Computed properties of ZnPb4Se4Te (I4mm)

This crystal was built from MgPb4Se4Te (I4mm; itself made from PbSe by substitution) by replacing Mg by Zn.

How was it computed?
The geometry is from r2SCAN (VASP, 450 eV cutoff) under symmetry constraints. Single-point runs followed with the hybrid HSE06 (VASP).

Computing times, on virtual CPUs of a shared AMD EPYC server
Method | k-points | One run
r2SCAN (VASP) | 7×7×7 | 2.9 min on 6 CPUs
SCAN (VASP) | 7×7×7 | 26 min on 1 CPU
HLE17 (VASP) | 7×7×7 | 8.7 min on 2 CPUs
HSE06 (VASP) | 8×8×8 | 2.5 h on 16 CPUs
One run is the wall time to compute the 10-atom cell from scratch, at fixed geometry with those k-points, plus any analysis of its bands, orbitals and charges, which differs between methods. HSE06 (VASP) takes its exact exchange from every second k-point along each axis.

A machine-learned potential finds that this structure, once disturbed, distorts and gains at least 57 meV per atom. Spin-orbit coupling is left out of the properties listed below, though the crystal holds Pb and Te.

Where are the atoms?
The crystal is tetragonal (I4mm). Its primitive cell in JSON:
{"lattice_angstrom": [[0.0, -4.4077, 0.0], [-4.4077, 0.0, 0.0], [2.2038, -2.2038, -15.0712]], "species": ["Zn", "Se", "Se", "Se", "Se", "Te", "Pb", "Pb", "Pb", "Pb"], "fractional": [[0.0044, 0.9956, 0.9912], [0.086, 0.914, 0.8281], [0.7015, 0.2985, 0.5971], [0.2966, 0.7034, 0.4068], [0.5003, 0.4997, 0.9994], [0.9161, 0.0839, 0.1679], [0.592, 0.408, 0.816], [0.1996, 0.8004, 0.6008], [0.7979, 0.2021, 0.4042], [0.4057, 0.5943, 0.1887]]}

What is known of its stability?
At 0 K, the machine-learned potential PET-OMat-S finds it unstable, with imaginary vibration at the zone centre (down to 117i cm⁻¹).

What does the calculation predict?
Band gap (eV): r2SCAN gives 0.52, HSE06 gives 0.78
Formation energy (eV/atom): r2SCAN gives −0.547
Volume per atom (Å³): r2SCAN gives 29.28
Harmonic-mean electron mass (m_e): r2SCAN gives 0.226

In r2SCAN the gap is indirect; the valence edge is mainly Te p and Pb s; the conduction edge is mainly Pb p and Zn s. PBEsol in the program VASP disagrees on the band gap, giving 0.10 eV. The tight-binding model GFN1-xTB disagrees on the volume per atom, giving 26.39 Å³.